Relaxed structures: HfTa4W5

Shear strain was applied to HfTa4W5 between [100] and [001]. The strain is the decrease of the right angle between them, in hundredths of a radian. Only the atoms relaxed in the strained cells.

HfTa4W5 (P4/mmm), +1.2% shear strain between [100] and [001], relaxed in r2SCAN (VASP):
{"group": "P2/m", "cell": {"a": 3.24, "b": 3.24, "c": 16.32, "beta": 90.69}, "sites": [["Hf", "1a", 0, 0, 0], ["Ta", "2m", 0.0001, 0, 0.5986], ["Ta", "2m", 0.0002, 0, 0.2034], ["W", "1h", 0.5, 0.5, 0.5], ["W", "2n", 0.4991, 0.5, 0.8926], ["W", "2n", 0.4999, 0.5, 0.6972]]}

HfTa4W5 (P4/mmm), +1.2% shear strain between [100] and [001], relaxed in PBEsol (GPAW):
{"group": "P2/m", "cell": {"a": 3.219, "b": 3.219, "c": 16.221, "beta": 90.69}, "sites": [["Hf", "1a", 0, 0, 0], ["Ta", "2m", 0.0002, 0, 0.4014], ["Ta", "2m", 0.0006, 0, 0.2034], ["W", "1h", 0.5, 0.5, 0.5], ["W", "2n", 0.4992, 0.5, 0.8929], ["W", "2n", 0.4996, 0.5, 0.6973]]}

HfTa4W5 (P4/mmm), +2.4% shear strain between [100] and [001], relaxed in r2SCAN (VASP):
{"group": "P2/m", "cell": {"a": 3.24, "b": 3.24, "c": 16.321, "beta": 91.38}, "sites": [["Hf", "1a", 0, 0, 0], ["Ta", "2m", 0.0001, 0, 0.5986], ["Ta", "2m", 0.0011, 0, 0.2034], ["W", "1h", 0.5, 0.5, 0.5], ["W", "2n", 0.4978, 0.5, 0.8926], ["W", "2n", 0.4994, 0.5, 0.6972]]}

HfTa4W5 (P4/mmm), +2.4% shear strain between [100] and [001], relaxed in PBEsol (GPAW):
{"group": "P2/m", "cell": {"a": 3.219, "b": 3.219, "c": 16.222, "beta": 91.38}, "sites": [["Hf", "1a", 0, 0, 0], ["Ta", "2m", 0.0002, 0, 0.5986], ["Ta", "2m", 0.0004, 0, 0.2034], ["W", "1h", 0.5, 0.5, 0.5], ["W", "2n", 0.4989, 0.5, 0.8929], ["W", "2n", 0.4999, 0.5, 0.3027]]}

HfTa4W5 (P4/mmm), +3.6% shear strain between [100] and [001], relaxed in r2SCAN (VASP):
{"group": "P2/m", "cell": {"a": 3.241, "b": 3.24, "c": 16.322, "beta": 92.06}, "sites": [["Hf", "1a", 0, 0, 0], ["Ta", "2m", 0.0007, 0, 0.2034], ["Ta", "2m", 0.001, 0, 0.5985], ["W", "1h", 0.5, 0.5, 0.5], ["W", "2n", 0.4971, 0.5, 0.8926], ["W", "2n", 0.4995, 0.5, 0.3028]]}

HfTa4W5 (P4/mmm), +3.6% shear strain between [100] and [001], relaxed in PBEsol (GPAW):
{"group": "P2/m", "cell": {"a": 3.219, "b": 3.219, "c": 16.223, "beta": 92.06}, "sites": [["Hf", "1a", 0, 0, 0], ["Ta", "2m", 0.0007, 0, 0.7967], ["Ta", "2m", 0.0011, 0, 0.5986], ["W", "1h", 0.5, 0.5, 0.5], ["W", "2n", 0.4985, 0.5, 0.3027], ["W", "2n", 0.499, 0.5, 0.893]]}
